Relaxed structures: LaCu2Ge2

The amount of Si in LaCu2Ge2 was varied, by putting it in place of one Ge atom in cells of 25 and 10 atoms. In each cell the atoms and the lattice relaxed.

LaCu2Ge2 (I4/mmm), relaxed in LDA (CP2K):
{"group": "I4/mmm", "cell": {"a": 4.152, "c": 9.99}, "sites": [["Cu", "4d", 0, 0.5, 0.25], ["Ge", "4e", 0, 0, 0.3742], ["La", "2a", 0, 0, 0]]}

Si substituting for Ge in LaCu2Ge2 (I4/mmm), 10% Si, relaxed in r2SCAN (our DFT code):
{"group": "I4", "cell": {"a": 9.428, "c": 10.111}, "sites": [["Cu", "4b", 0, 0.5, 0.0503], ["Cu", "8c", 0.0956, 0.8077, 0.5469], ["Cu", "8c", 0.0978, 0.8006, 0.051], ["Ge", "2a", 0, 0, 0.179], ["Ge", "8c", 0.1004, 0.2994, 0.674], ["Ge", "8c", 0.1027, 0.3003, 0.9272], ["La", "2a", 0, 0, 0.8018], ["La", "8c", 0.0999, 0.3005, 0.2998], ["Si", "2a", 0, 0, 0.4233]]}

Si substituting for Ge in LaCu2Ge2 (I4/mmm), 10% Si, relaxed in PBE (our DFT code):
{"group": "I4", "cell": {"a": 9.475, "c": 10.197}, "sites": [["Cu", "4b", 0, 0.5, 0.0503], ["Cu", "8c", 0.0956, 0.8077, 0.5466], ["Cu", "8c", 0.0979, 0.8007, 0.0511], ["Ge", "2a", 0, 0, 0.1796], ["Ge", "8c", 0.1004, 0.2993, 0.6744], ["Ge", "8c", 0.1027, 0.3003, 0.9268], ["La", "2a", 0, 0, 0.8017], ["La", "8c", 0.0999, 0.3003, 0.2999], ["Si", "2a", 0, 0, 0.4228]]}

Si substituting for Ge in LaCu2Ge2 (I4/mmm), 10% Si, relaxed in LDA (CP2K):
{"group": "I4", "cell": {"a": 9.281, "c": 9.943}, "sites": [["Cu", "4b", 0, 0.5, 0.0502], ["Cu", "8c", 0.0964, 0.8063, 0.5473], ["Cu", "8c", 0.0981, 0.8007, 0.0508], ["Ge", "2a", 0, 0, 0.1781], ["Ge", "8c", 0.1004, 0.2995, 0.6735], ["Ge", "8c", 0.1022, 0.3003, 0.9274], ["La", "2a", 0, 0, 0.8014], ["La", "8c", 0.0999, 0.3003, 0.2999], ["Si", "2a", 0, 0, 0.4241]]}

Si substituting for Ge in LaCu2Ge2 (I4/mmm), 25% Si, relaxed in r2SCAN (our DFT code):
10
Lattice="-2.1048 2.1048 -5.0367 2.1048 -2.1048 -5.0367 -4.2016 -4.2016 0" pbc="T T T"
La 0 0 -10.053
Ge -2.101 -2.101 -8.755
Ge 0 0 -6.272
La -2.101 -2.101 -5.045
Si 0 0 -3.796
Cu -2.184 -4.207 -2.538
Cu -4.207 -2.184 -2.538
Cu 0.006 -2.017 -2.538
Cu -2.017 0.006 -2.538
Ge -2.101 -2.101 -1.257

Si substituting for Ge in LaCu2Ge2 (I4/mmm), 25% Si, relaxed in PBE (our DFT code):
10
Lattice="-2.114 2.114 -5.0758 2.114 -2.114 -5.0758 -4.2232 -4.2232 0" pbc="T T T"
La 0 0 -10.13
Ge -2.112 -2.112 -8.823
Ge 0 0 -6.317
La -2.112 -2.112 -5.083
Si 0 0 -3.832
Cu -2.196 -4.227 -2.559
Cu -4.227 -2.196 -2.559
Cu 0.004 -2.027 -2.559
Cu -2.027 0.004 -2.559
Ge -2.112 -2.112 -1.26

Si substituting for Ge in LaCu2Ge2 (I4/mmm), 25% Si, relaxed in LDA (CP2K):
10
Lattice="-2.072 2.072 -4.9561 2.072 -2.072 -4.9561 -4.1356 -4.1356 0" pbc="T T T"
La 0 0 -9.896
Ge -2.068 -2.068 -8.616
Ge 0 0 -6.178
La -2.068 -2.068 -4.962
Si 0 0 -3.73
Cu -2.135 -4.141 -2.495
Cu -4.141 -2.135 -2.495
Cu 0.006 -2.001 -2.495
Cu -2.001 0.006 -2.495
Ge -2.068 -2.068 -1.243
